Computed properties of TaIrS4 (P2/m)

This crystal was derived from TaPtSe4 (P2/m; itself made from PtSe2 by substitution) by replacing Se by S, then replacing Pt by Ir.

Method
GPAW relaxed the cell in PBE+D3(BJ), with GPAW's PBE PAW data sets, plane waves to 550 eV, Gaussian smearing of 0.1 eV, D3(BJ) dispersion.

Computing times, on virtual CPUs of a shared server
Method | k-points | One run
PBE+D3(BJ) (GPAW) | 7×10×6 | 3.7 min on 2 CPUs
r2SCAN+rVV10 (VASP) | 7×10×6 | not given
One run is the wall time to compute the 6-atom cell from scratch, at fixed geometry with those k-points, plus any analysis of its bands, orbitals and charges, which differs between methods.

A machine-learned potential finds that this structure, once disturbed, distorts and gains at least 95 meV per atom. The density of states is a broadened average over interpolated bands, and can be 20% or more from the value at the Fermi level itself. The formation energy's elemental references include the S8 molecule.

Structure
The crystal is monoclinic (P2/m). Its primitive cell in extended XYZ format, in Å:
6
Lattice="5.6355 0 0.1195 0 3.4729 0 0.1372 0 5.5796" pbc="T T T"
S 1.544 1.736 4.726
S 4.223 0 3.855
S 1.55 0 1.844
S 4.229 1.736 0.973
Ta 0.069 1.736 2.79
Ir 0 0 0

Properties
Formation energy (eV/atom): PBE+D3(BJ) gives −0.784
Volume per atom (Å³): PBE+D3(BJ) gives 18.19
Density of states at E_F (states/eV per atom): PBE+D3(BJ) gives 0.25

It has no band gap in PBE+D3(BJ), and the states at the Fermi level are mainly S p and Ir d.